Relaxed structures: Zn6SeTe5

One point defect at a time was put into Zn6SeTe5: Zn vacancy (site 1 of 6); Te vacancy (site 1 of 5); Zn-on-Te antisite (site 5 of 5). The perfect cell has 24 atoms. Its lattice was held, and the atoms relaxed.

Zn6SeTe5 (Pm), relaxed in r2SCAN:
{"group": "Pm", "cell": {"a": 7.395, "b": 4.276, "c": 10.456, "beta": 90.09}, "sites": [["Se", "1a", 0.5007, 0, 0.751], ["Te", "1a", 0.1693, 0, 0.0827], ["Te", "1a", 0.8298, 0, 0.4158], ["Te", "1b", 0.3368, 0.5, 0.4233], ["Te", "1b", 0.6633, 0.5, 0.0771], ["Te", "1b", 0.9997, 0.5, 0.7499], ["Zn", "1a", 0.1808, 0, 0.8288], ["Zn", "1a", 0.5002, 0, 0.5142], ["Zn", "1a", 0.8315, 0, 0.1627], ["Zn", "1b", 0.3346, 0.5, 0.1712], ["Zn", "1b", 0.6537, 0.5, 0.8245], ["Zn", "1b", 0.9996, 0.5, 0.4989]]}

Zn6SeTe5 (Pm), relaxed in PBEsol:
{"group": "Pm", "cell": {"a": 7.338, "b": 4.245, "c": 10.376, "beta": 90.1}, "sites": [["Se", "1b", 0.5009, 0.5, 0.7512], ["Te", "1a", 0.3369, 0, 0.4233], ["Te", "1a", 0.6632, 0, 0.0771], ["Te", "1a", 0.9997, 0, 0.75], ["Te", "1b", 0.1694, 0.5, 0.0827], ["Te", "1b", 0.8296, 0.5, 0.4156], ["Zn", "1a", 0.3345, 0, 0.1713], ["Zn", "1a", 0.6537, 0, 0.8244], ["Zn", "1a", 0.9995, 0, 0.4988], ["Zn", "1b", 0.1809, 0.5, 0.8287], ["Zn", "1b", 0.5002, 0.5, 0.5143], ["Zn", "1b", 0.8315, 0.5, 0.1625]]}

A neutral Zn vacancy (site 1 of 6) in Zn6SeTe5 (Pm), 24-atom cell, relaxed in r2SCAN:
23
Lattice="-7.3953 4.2764 -0.0058 7.3953 4.2764 0.0058 -0.0082 -4.2764 -10.456" pbc="T T T"
Te 2.437 0 -9.796
Te -4.944 0 -9.667
Te -1.271 -2.137 -9.616
Te -1.271 2.137 -9.616
Zn 1.255 -2.084 -8.754
Zn 1.255 2.084 -8.754
Zn -2.509 0 -8.667
Zn 4.83 0 -8.717
Te -6.129 2.147 -6.097
Te 1.266 2.129 -6.091
Te -2.467 4.276 -6.07
Te -2.508 0 -6.022
Zn -0.012 0 -5.174
Zn 0.022 4.276 -5.145
Zn 3.716 2.106 -4.988
Zn -3.679 2.17 -4.994
Te -0.001 0 -2.563
Se 3.675 2.125 -2.582
Se -3.72 2.152 -2.588
Te 0.109 4.276 -2.542
Zn -1.395 2.22 -1.868
Zn -4.72 4.276 -1.925
Zn -1.395 6.333 -1.868

A neutral Zn vacancy (site 1 of 6) in Zn6SeTe5 (Pm), 24-atom cell, relaxed in PBEsol:
23
Lattice="-7.3385 4.2452 -0.0064 7.3385 4.2452 0.0064 -0.009 -4.2452 -10.3762" pbc="T T T"
Te 2.418 0 -9.783
Te -4.911 0 -9.598
Te -1.262 -2.123 -9.546
Te -1.262 2.123 -9.546
Zn 1.251 -2.057 -8.693
Zn 4.779 0 -8.65
Zn 1.251 2.057 -8.693
Zn -2.491 0 -8.599
Te -6.079 2.132 -6.056
Te -2.492 0 -5.972
Te 1.26 2.113 -6.05
Te -2.452 4.245 -6.02
Zn -0.01 0 -5.131
Zn 0.022 4.245 -5.101
Zn 3.686 2.09 -4.939
Zn -3.652 2.155 -4.945
Te -0.001 0 -2.532
Se -3.712 2.108 -2.546
Se 3.627 2.138 -2.54
Te 0.146 4.245 -2.506
Zn -1.385 2.216 -1.861
Zn -4.679 4.245 -1.916
Zn -1.385 6.274 -1.861

A neutral Te vacancy (site 1 of 5) in Zn6SeTe5 (Pm), 24-atom cell, relaxed in r2SCAN:
23
Lattice="-7.3953 4.2764 -0.0058 7.3953 4.2764 0.0058 -0.0082 -4.2764 -10.456" pbc="T T T"
Te -1.201 -2.076 -9.782
Te -1.201 2.076 -9.782
Te -4.901 0 -9.636
Te 2.486 0 -9.565
Zn 5.029 0 -8.774
Zn 1.197 -2.198 -8.654
Zn -2.432 0 -8.703
Zn 1.197 2.198 -8.654
Te -2.502 0 -6.075
Te -2.526 4.276 -6.064
Te -6.331 1.976 -5.977
Te 1.065 2.3 -5.971
Zn 0.042 0 -5.291
Zn -3.823 2.132 -5.225
Zn 3.572 2.144 -5.219
Zn -0.423 4.276 -4.305
Te -0.031 0 -2.656
Se 3.721 2.098 -2.674
Se -3.675 2.178 -2.679
Zn -1.227 2.456 -2.091
Zn -1.227 6.097 -2.091
Zn -4.906 4.276 -1.823
Zn 3.199 4.276 -1.636

A neutral Te vacancy (site 1 of 5) in Zn6SeTe5 (Pm), 24-atom cell, relaxed in PBEsol:
23
Lattice="-7.3385 4.2452 -0.0064 7.3385 4.2452 0.0064 -0.009 -4.2452 -10.3762" pbc="T T T"
Te -1.191 -2.056 -9.725
Te -1.191 2.056 -9.725
Te -4.862 0 -9.558
Te 2.463 0 -9.469
Zn 4.999 0 -8.721
Zn 1.18 -2.187 -8.584
Zn -2.409 0 -8.634
Zn 1.18 2.187 -8.584
Te -2.481 0 -6.024
Te -2.511 4.245 -6.025
Te -6.299 1.946 -5.918
Te 1.039 2.299 -5.912
Zn 0.04 0 -5.232
Zn -3.8 2.114 -5.18
Zn 3.539 2.132 -5.174
Zn -0.413 4.245 -4.295
Se 3.697 2.074 -2.653
Se -3.641 2.172 -2.66
Te -0.047 0 -2.618
Zn -1.202 2.484 -2.1
Zn -1.202 6.007 -2.1
Zn -4.874 4.245 -1.812
Zn 3.19 4.245 -1.609

A neutral Zn-on-Te antisite (site 5 of 5) in Zn6SeTe5 (Pm), 24-atom cell, relaxed in r2SCAN:
24
Lattice="-7.3953 4.2764 -0.0058 7.3953 4.2764 0.0058 -0.0082 -4.2764 -10.456" pbc="T T T"
Te -1.224 -2.138 -9.588
Te -4.891 -0.014 -9.626
Te 2.504 0.014 -9.62
Zn -1.178 2.138 -9.598
Zn 4.985 -0.062 -8.769
Zn -2.411 0.062 -8.775
Zn 1.276 -2.138 -8.747
Zn 1.171 2.138 -8.745
Te -2.48 0.012 -6.092
Te -6.135 2.138 -6.093
Te 1.244 2.138 -6.072
Te -2.48 4.264 -6.092
Zn -0.015 -0.012 -5.213
Zn -0.015 4.289 -5.213
Zn -3.682 2.138 -5.091
Zn 3.708 2.138 -5.108
Te -0.036 -0.022 -2.557
Se -3.714 2.138 -2.608
Se 3.629 2.138 -2.59
Te -0.036 4.298 -2.557
Zn -1.359 2.138 -1.769
Zn -4.855 4.256 -1.804
Zn 2.54 4.297 -1.798
Zn -1.444 6.415 -1.813

A neutral Zn-on-Te antisite (site 5 of 5) in Zn6SeTe5 (Pm), 24-atom cell, relaxed in PBEsol:
24
Lattice="-7.3385 4.2452 -0.0064 7.3385 4.2452 0.0064 -0.009 -4.2452 -10.3762" pbc="T T T"
Te -4.855 -0.017 -9.552
Te -1.215 -2.123 -9.517
Te 2.483 0.017 -9.546
Zn -1.173 2.123 -9.55
Zn 1.266 -2.123 -8.683
Zn 4.949 -0.063 -8.697
Zn -2.39 0.063 -8.703
Zn 1.162 2.123 -8.671
Te -6.088 2.123 -6.051
Te -2.463 0.012 -6.049
Te 1.232 2.123 -6.026
Te -2.463 4.233 -6.049
Zn -0.016 -0.015 -5.171
Zn -0.016 4.26 -5.171
Zn -3.655 2.123 -5.051
Zn 3.681 2.123 -5.067
Se -3.687 2.123 -2.588
Se 3.601 2.123 -2.567
Te -0.035 -0.023 -2.536
Te -0.035 4.268 -2.536
Zn -1.347 2.123 -1.762
Zn -4.819 4.227 -1.795
Zn 2.52 4.263 -1.788
Zn -1.432 6.368 -1.778
